Relaxed structures: TiOS

In TiOS, every Ti atom was replaced by Mo, Ru or Pt. Each began in the structure of TiOS, and the atoms and the lattice relaxed within its symmetry.

MoOS (Cmmm), relaxed in PBE (VASP):
{"group": "Cmmm", "cell": {"a": 6.901, "b": 8.469, "c": 2.969}, "sites": [["Mo", "2a", 0, 0, 0], ["Mo", "2c", 0, 0.5, 0.5], ["O", "4h", 0.2091, 0, 0.5], ["S", "4i", 0, 0.2787, 0]]}

PtOS (Cmmm), unstable to distortion according to a learned potential, relaxed in PBE (VASP):
{"group": "Cmmm", "cell": {"a": 6.492, "b": 7.847, "c": 3.482}, "sites": [["O", "4h", 0.1845, 0, 0.5], ["Pt", "2a", 0, 0, 0], ["Pt", "2c", 0, 0.5, 0.5], ["S", "4i", 0, 0.2978, 0]]}

MoOS (Cmmm), held on the lattice of TiOS, relaxed in PBE (VASP):
{"group": "Cmmm", "cell": {"a": 6.637, "b": 8.615, "c": 3.041}, "sites": [["Mo", "2a", 0, 0, 0], ["Mo", "2c", 0, 0.5, 0.5], ["O", "4h", 0.2029, 0, 0.5], ["S", "4i", 0, 0.2811, 0]]}
